Relaxed structures: TaSiC2

Films of TaSiC2 with (11-20) faces were cut to different thicknesses. Each has the bulk's composition, and bare surfaces. Indices refer to the conventional cell of the ordered crystal (P3m1). The in-plane lattice was held at the bulk's, and all atoms relaxed.

The (11-20) surface of TaSiC2 (P3m1), 4.8 Å film, relaxed in PBE (GPAW):
12
Lattice="5.5547 0 0 0 5.5778 0 0 0 16.2168" pbc="T T F"
C 1.967 0.96 6.425
C 4.859 4.755 6.574
Ta 2.848 4.723 6.672
Si 0.19 0.75 6.783
Ta 2.806 1.805 8.108
C 4.95 1.903 8.108
C 1.801 3.616 8.108
Si 5.433 3.769 8.108
Si 0.19 0.75 9.434
Ta 2.848 4.723 9.545
C 4.859 4.755 9.643
C 1.967 0.96 9.792

The (11-20) surface of TaSiC2 (P3m1), 6.4 Å film, relaxed in PBE (GPAW):
16
Lattice="5.5547 0 0 0 5.5778 0 0 0 17.8252" pbc="T T F"
C 1.945 0.988 6.426
Ta 2.825 4.76 6.583
C 4.847 4.769 6.666
Si 0.194 0.768 6.828
C 1.884 3.642 8.017
C 4.965 1.894 8.093
Si 5.514 3.731 8.072
Ta 2.821 1.759 8.151
Ta 2.821 4.548 9.674
C 4.965 4.683 9.733
C 1.884 0.853 9.808
Si 5.514 0.942 9.753
Si 0.194 3.557 10.997
Ta 2.825 1.971 11.242
C 4.847 1.98 11.159
C 1.945 3.777 11.399

The (11-20) surface of TaSiC2 (P3m1), 8.0 Å film, relaxed in PBE (GPAW):
20
Lattice="5.5547 0 0 0 5.5778 0 0 0 19.4336" pbc="T T F"
C 1.933 0.971 6.368
Ta 2.863 4.759 6.591
C 4.882 4.74 6.668
Si 0.192 0.749 6.843
Ta 2.781 1.781 8.064
C 4.95 1.897 8.109
C 1.936 3.683 8.069
Si 5.541 3.729 8.111
Si 5.459 0.914 9.717
C 1.846 0.952 9.717
C 4.988 4.616 9.717
Ta 2.819 4.678 9.717
C 4.95 1.897 11.325
Si 5.541 3.729 11.323
Ta 2.781 1.781 11.37
C 1.936 3.683 11.365
Si 0.192 0.749 12.59
C 4.882 4.74 12.766
Ta 2.863 4.759 12.843
C 1.933 0.971 13.065

The (11-20) surface of TaSiC2 (P3m1), 9.7 Å film, relaxed in PBE (GPAW):
24
Lattice="5.5547 0 0 0 5.5778 0 0 0 21.0419" pbc="T T F"
C 1.946 0.966 6.375
Ta 2.847 4.741 6.562
C 4.859 4.764 6.692
Si 0.209 0.754 6.864
C 1.898 3.666 8.027
Ta 2.806 1.796 8.068
C 4.967 1.896 8.13
Si 5.515 3.735 8.13
C 1.916 0.941 9.731
Si 5.53 0.925 9.748
Ta 2.801 4.633 9.654
C 4.976 4.65 9.743
C 4.976 1.861 11.299
C 1.916 3.73 11.311
Si 5.53 3.714 11.294
Ta 2.801 1.844 11.388
Si 5.515 0.946 12.912
C 4.967 4.685 12.912
C 1.898 0.877 13.015
Ta 2.806 4.584 12.974
Si 0.209 3.542 14.178
C 4.859 1.975 14.35
Ta 2.847 1.952 14.48
C 1.946 3.755 14.667
